Relaxed structures: La2ScTiO6

Films of La2ScTiO6 with (010) faces were cut to different thicknesses. Each has the bulk's composition, and bare surfaces. Indices refer to the conventional cell of the ordered crystal (P21/c). The in-plane lattice was held at the bulk's, and all atoms relaxed.

La2ScTiO6 (P21/c), spin-polarized, relaxed in PBEsol:
{"group": "P2_1/c", "cell": {"a": 5.597, "b": 5.674, "c": 9.679, "beta": 125.03}, "sites": [["La", "4e", 0.2616, 0.5495, 0.2519], ["O", "4e", 0.1687, 0.5193, 0.755], ["O", "4e", 0.255, 0.2017, 0.5445], ["O", "4e", 0.3458, 0.7107, 0.5473], ["Sc", "2a", 0, 0, 0], ["Ti", "2d", 0.5, 0, 0.5]]}

La2ScTiO6 (P21/c), spin-polarized, relaxed in r2SCAN:
{"group": "P2_1/c", "cell": {"a": 5.666, "b": 5.693, "c": 9.759, "beta": 125.04}, "sites": [["La", "4e", 0.2618, 0.5489, 0.2528], ["O", "4e", 0.165, 0.5172, 0.7541], ["O", "4e", 0.2531, 0.2005, 0.5441], ["O", "4e", 0.3449, 0.7085, 0.5495], ["Sc", "2a", 0, 0, 0], ["Ti", "2d", 0.5, 0, 0.5]]}

The (010) surface of La2ScTiO6 (P21/c), 5.7 Å film, spin-polarized, relaxed in HSE06:
20
Lattice="5.6432 -0.0094 0 -0.0548 7.9757 0 0 0 18.2286" pbc="T T F"
O 4.592 3.866 6.733
O 4.526 0.14 6.793
La 5.436 5.983 7.304
O 2.282 1.92 7.55
Ti 2.964 0.132 7.791
Sc 2.927 3.904 7.829
La 5.583 2.053 7.87
O 3.231 5.979 7.952
O 1.017 4.309 8.642
O 1.055 7.549 8.717
O 3.904 3.556 9.512
O 3.866 0.316 9.587
O 0.437 1.995 10.277
Ti 0.115 4.124 10.438
La 2.734 6.046 10.359
Sc 0.078 7.897 10.399
O 5.076 5.903 10.679
La 2.642 1.999 10.924
O 1.677 4.133 11.436
O 1.743 7.859 11.495

The (010) surface of La2ScTiO6 (P21/c), 5.7 Å film, spin-polarized, relaxed in PBEsol:
20
Lattice="5.597 -0.0001 0 -0.0413 7.926 0 0 0 18.2286" pbc="T T F"
O 4.459 0.151 6.8
O 4.599 3.854 6.751
La 5.441 5.974 7.316
O 2.29 1.893 7.569
Ti 2.924 0.116 7.796
Sc 2.912 3.897 7.792
La 5.533 2.03 7.889
O 3.176 5.962 7.926
O 1.01 4.288 8.704
O 1.052 7.503 8.753
O 3.829 0.325 9.525
O 3.871 3.54 9.475
O 0.398 1.999 10.303
La 2.714 5.993 10.34
Ti 0.105 4.079 10.432
Sc 0.093 7.86 10.437
O 5.067 5.856 10.66
La 2.663 2.011 10.913
O 1.64 4.114 11.429
O 1.78 7.817 11.478

The (010) surface of La2ScTiO6 (P21/c), 5.7 Å film, spin-polarized, relaxed in r2SCAN:
20
Lattice="5.6655 -0.0083 0 -0.0534 7.9898 0 0 0 18.2286" pbc="T T F"
O 4.625 3.877 6.735
O 4.512 0.148 6.794
La 5.485 6.008 7.314
O 2.321 1.907 7.573
Ti 2.96 0.119 7.775
Sc 2.945 3.925 7.808
La 5.603 2.052 7.864
O 3.226 5.997 7.95
O 1.016 4.306 8.673
O 1.059 7.565 8.743
O 3.918 3.566 9.486
O 3.876 0.306 9.556
O 0.42 2.006 10.278
La 2.744 6.051 10.364
Sc 0.085 7.924 10.42
Ti 0.101 4.118 10.454
O 5.127 5.898 10.655
La 2.679 2.018 10.914
O 1.653 4.147 11.435
O 1.766 7.876 11.494

The (010) surface of La2ScTiO6 (P21/c), 8.5 Å film, spin-polarized, relaxed in HSE06:
30
Lattice="5.6432 -0.0094 0 -0.0548 7.9757 0 0 0 21.0656" pbc="T T F"
O 4.619 0.174 6.762
O 4.736 3.878 6.772
O 2.304 1.958 7.403
La 5.515 6.025 7.452
Ti 2.998 0.174 7.662
Sc 2.977 3.908 7.71
O 3.199 5.996 7.782
La 0.011 2.058 7.898
O 1.157 4.363 8.784
O 1.124 7.653 8.788
O 3.915 0.319 9.428
O 3.929 3.574 9.42
La 2.672 6.015 10.154
Sc 0 0 10.533
O 0.478 2.052 10.472
Ti -0.027 3.988 10.533
O 5.11 5.914 10.594
La 2.916 1.951 10.911
O 1.659 4.392 11.646
O 1.673 7.647 11.638
O 4.464 0.313 12.278
O 4.431 3.603 12.282
La 5.578 5.908 13.168
O 2.39 1.97 13.283
Sc 2.612 4.059 13.355
Ti 2.59 7.792 13.404
La 0.074 1.941 13.614
O 3.285 6.008 13.663
O 0.852 4.088 14.294
O 0.969 7.792 14.303

The (010) surface of La2ScTiO6 (P21/c), 8.5 Å film, spin-polarized, relaxed in PBEsol:
30
Lattice="5.597 -0.0001 0 -0.0413 7.926 0 0 0 21.0656" pbc="T T F"
O 4.567 0.183 6.794
O 4.742 3.876 6.802
O 2.339 1.932 7.458
La 5.527 6.013 7.461
Ti 2.967 0.148 7.685
Sc 2.972 3.906 7.709
O 3.154 5.976 7.782
La 0.028 2.045 7.931
O 1.138 7.6 8.82
O 1.154 4.321 8.852
O 3.862 0.3 9.414
O 3.924 3.595 9.429
La 2.679 5.97 10.173
Sc 0 0 10.533
O 0.454 2.032 10.463
Ti -0.021 3.963 10.533
O 5.101 5.894 10.602
La 2.877 1.956 10.893
O 1.631 4.331 11.637
O 1.694 7.626 11.651
O 4.418 0.325 12.245
O 4.402 3.605 12.214
La 5.528 5.88 13.134
O 2.402 1.95 13.284
Sc 2.584 4.019 13.357
Ti 2.589 7.778 13.38
La 0.029 1.913 13.604
O 3.217 5.994 13.607
O 0.813 4.05 14.263
O 0.989 7.743 14.272

The (010) surface of La2ScTiO6 (P21/c), 8.5 Å film, spin-polarized, relaxed in r2SCAN:
30
Lattice="5.6655 -0.0083 0 -0.0534 7.9898 0 0 0 21.0656" pbc="T T F"
O 4.619 0.199 6.764
O 4.782 3.903 6.779
O 2.362 1.96 7.441
La 5.578 6.066 7.451
Ti 3.011 0.171 7.651
Sc 3.012 3.94 7.708
O 3.221 6.022 7.793
La 0.032 2.083 7.907
O 1.177 4.363 8.803
O 1.141 7.68 8.809
O 3.923 0.305 9.413
O 3.958 3.605 9.425
La 2.7 6.026 10.175
Sc 0 0 10.533
O 0.459 2.053 10.483
Ti -0.027 3.995 10.533
O 5.153 5.929 10.583
La 2.912 1.956 10.89
O 1.654 4.376 11.64
O 1.689 7.677 11.653
O 4.472 0.302 12.256
O 4.435 3.618 12.262
La 5.58 5.899 13.159
O 2.391 1.96 13.273
Sc 2.6 4.041 13.357
Ti 2.601 7.811 13.415
La 0.034 1.916 13.615
O 3.25 6.022 13.625
O 0.83 4.079 14.287
O 0.993 7.782 14.301

The (010) surface of La2ScTiO6 (P21/c), 11.3 Å film, spin-polarized, relaxed in HSE06:
40
Lattice="5.6432 -0.0094 0 -0.0548 7.9757 0 0 0 23.9027" pbc="T T F"
O 4.591 0.16 6.769
O 4.708 3.881 6.766
O 2.285 1.948 7.392
La 5.485 6.023 7.463
Ti 2.964 0.16 7.669
Sc 2.952 3.904 7.709
O 3.175 5.988 7.803
La -0.014 2.051 7.866
O 1.138 4.358 8.778
O 1.105 7.643 8.789
O 3.853 0.314 9.444
O 3.901 3.547 9.416
La 2.644 5.995 10.19
O 0.481 2.016 10.371
Sc 5.623 0 10.496
Ti 5.604 3.947 10.486
O 5.082 5.915 10.535
La 2.829 1.942 10.891
O 1.599 4.318 11.651
O 1.575 7.566 11.711
O 4.424 3.574 12.192
O 4.448 0.326 12.251
La -0.02 5.935 13.011
O 2.288 1.932 13.368
Sc 2.774 3.993 13.406
Ti 2.755 7.94 13.417
O 3.275 5.999 13.532
La 5.493 2.002 13.713
O 1.004 4.307 14.459
O 1.052 7.54 14.487
O 3.987 0.365 15.124
O 3.954 3.65 15.114
La 2.78 6.034 16.037
O 0.381 2.005 16.1
Ti 0.115 4.153 16.233
Sc 0.103 7.897 16.194
La 2.691 2.04 16.44
O 5.079 5.931 16.511
O 1.742 4.152 17.134
O 1.859 7.874 17.137

The (010) surface of La2ScTiO6 (P21/c), 11.3 Å film, spin-polarized, relaxed in PBEsol:
40
Lattice="5.597 -0.0001 0 -0.0413 7.926 0 0 0 23.9027" pbc="T T F"
O 4.533 0.163 6.809
O 4.709 3.875 6.802
O 2.313 1.92 7.456
La 5.492 6.006 7.485
Ti 2.925 0.129 7.702
Sc 2.941 3.897 7.717
O 3.123 5.966 7.811
La -0.007 2.027 7.9
O 1.128 4.313 8.847
O 1.119 7.596 8.841
O 3.8 0.293 9.442
O 3.884 3.561 9.431
La 2.643 5.956 10.216
O 0.434 2.011 10.394
Sc 5.574 0.006 10.519
Ti 5.564 3.94 10.493
O 5.073 5.89 10.553
La 2.791 1.94 10.882
O 1.567 4.285 11.658
O 1.591 7.561 11.744
O 4.386 0.322 12.245
O 4.41 3.598 12.158
La -0.028 5.903 13.02
O 2.295 1.927 13.349
Sc 2.755 3.969 13.384
Ti 2.745 7.903 13.409
O 3.212 5.974 13.508
La 5.462 1.993 13.687
O 0.981 4.256 14.461
O 1.065 7.524 14.471
O 3.947 0.35 15.056
O 3.938 3.633 15.062
La 2.771 5.99 16.002
O 0.346 2.003 16.092
Ti 0.106 4.092 16.201
Sc 0.122 7.86 16.186
La 2.714 2.043 16.418
O 5.09 5.883 16.447
O 1.714 4.126 17.094
O 1.89 7.838 17.1

The (010) surface of La2ScTiO6 (P21/c), 11.3 Å film, spin-polarized, relaxed in r2SCAN:
40
Lattice="5.6655 -0.0083 0 -0.0534 7.9898 0 0 0 23.9027" pbc="T T F"
O 4.58 0.175 6.778
O 4.743 3.899 6.777
O 2.331 1.942 7.435
La 5.538 6.055 7.467
Ti 2.965 0.148 7.665
Sc 2.978 3.927 7.713
O 3.186 6.005 7.82
La -0.006 2.064 7.879
O 1.146 4.351 8.803
O 1.115 7.667 8.817
O 3.856 0.294 9.435
O 3.921 3.565 9.424
La 2.666 6.001 10.218
O 0.449 2.017 10.402
Sc 5.64 -0.006 10.505
Ti 5.624 3.957 10.487
O 5.118 5.924 10.527
La 2.822 1.933 10.881
O 1.589 4.306 11.654
O 1.579 7.596 11.728
O 4.448 0.307 12.249
O 4.439 3.597 12.175
La -0.037 5.932 13.022
O 2.312 1.933 13.376
Sc 2.781 3.993 13.398
Ti 2.765 7.956 13.416
O 3.255 6.008 13.5
La 5.526 2.002 13.685
O 0.996 4.293 14.467
O 1.061 7.564 14.478
O 4.005 0.352 15.1
O 3.975 3.668 15.086
La 2.8 6.055 16.024
O 0.38 2.014 16.083
Ti 0.106 4.147 16.238
Sc 0.118 7.926 16.19
La 2.732 2.064 16.435
O 5.137 5.932 16.468
O 1.72 4.174 17.125
O 1.884 7.898 17.126
